Relaxed structures: TiSi2C3

The amount of N in TiSi2C3 was varied, by putting it in place of one C atom (next to 4 Si) in cells of 36 and 12 atoms. In each cell the atoms and the lattice relaxed.

TiSi2C3 (P63mc), relaxed in WC (Quantum ESPRESSO):
{"group": "P6_3mc", "cell": {"a": 3.143, "c": 15.72}, "sites": [["C", "2a", 0, 0, 0.3669], ["C", "2b", "1/3", "2/3", 0.0495], ["C", "2b", "1/3", "2/3", 0.7085], ["Si", "2b", "1/3", "2/3", 0.1696], ["Si", "2b", "1/3", "2/3", 0.8302], ["Ti", "2a", 0, 0, 0.4982]]}

N substituting for C (next to 4 Si) in TiSi2C3 (P63mc), 5.56% N, spin-polarized, relaxed in r2SCAN (VASP):
{"group": "P31m", "cell": {"a": 5.427, "c": 15.779}, "sites": [["C", "1a", 0, 0, 0.9495], ["C", "2b", "1/3", "2/3", 0.2907], ["C", "2b", "1/3", "2/3", 0.9496], ["C", "3c", 0, 0.3309, 0.1357], ["C", "3c", 0, 0.3334, 0.6335], ["C", "3c", 0, 0.6666, 0.7914], ["C", "3c", 0, 0.6693, 0.4483], ["N", "1a", 0, 0, 0.2917], ["Si", "1a", 0, 0, 0.1684], ["Si", "1a", 0, 0, 0.8299], ["Si", "2b", "1/3", "2/3", 0.1697], ["Si", "2b", "1/3", "2/3", 0.8301], ["Si", "3c", 0, 0.6646, 0.3325], ["Si", "3c", 0, 0.6668, 0.6702], ["Ti", "3c", 0, 0.3329, 0.0008], ["Ti", "3c", 0, 0.3342, 0.5016]]}

N substituting for C (next to 4 Si) in TiSi2C3 (P63mc), 5.56% N, spin-polarized, relaxed in PBEsol (VASP):
{"group": "P31m", "cell": {"a": 5.416, "c": 15.736}, "sites": [["C", "1a", 0, 0, 0.95], ["C", "2b", "1/3", "2/3", 0.2908], ["C", "2b", "1/3", "2/3", 0.9502], ["C", "3c", 0, 0.3305, 0.4492], ["C", "3c", 0, 0.3334, 0.7913], ["C", "3c", 0, 0.6666, 0.6329], ["C", "3c", 0, 0.6689, 0.1352], ["N", "1a", 0, 0, 0.2919], ["Si", "1a", 0, 0, 0.1678], ["Si", "1a", 0, 0, 0.83], ["Si", "2b", "1/3", "2/3", 0.1692], ["Si", "2b", "1/3", "2/3", 0.8302], ["Si", "3c", 0, 0.3332, 0.6698], ["Si", "3c", 0, 0.3348, 0.3324], ["Ti", "3c", 0, 0.6654, 0.5019], ["Ti", "3c", 0, 0.6672, 0.0011]]}

N substituting for C (next to 4 Si) in TiSi2C3 (P63mc), 16.7% N, spin-polarized, relaxed in r2SCAN (VASP):
12
Lattice="3.1151 0 0 -1.5575 2.6977 0 0 0 15.8259" pbc="T T T"
C 0 1.798 0.811
Si 0 1.798 2.698
C 1.558 0.899 3.309
Si 1.558 0.899 5.222
C 0 0 5.806
Ti 0 0 7.89
C 1.558 0.899 8.773
Si 1.558 0.899 10.524
N 0 1.798 11.233
Si 0 1.798 13.163
C 0 0 13.604
Ti 0 0 15.817

N substituting for C (next to 4 Si) in TiSi2C3 (P63mc), 16.7% N, spin-polarized, relaxed in PBEsol (VASP):
12
Lattice="3.1112 0 0 -1.5556 2.6944 0 0 0 15.7494" pbc="T T T"
C 0 1.796 0.787
Si 0 1.796 2.679
C 1.556 0.898 3.29
Si 1.556 0.898 5.205
C 0 0 5.787
Ti 0 0 7.856
C 1.556 0.898 8.719
Si 1.556 0.898 10.483
N 0 1.796 11.184
Si 0 1.796 13.105
C 0 0 13.554
Ti 0 0 15.725
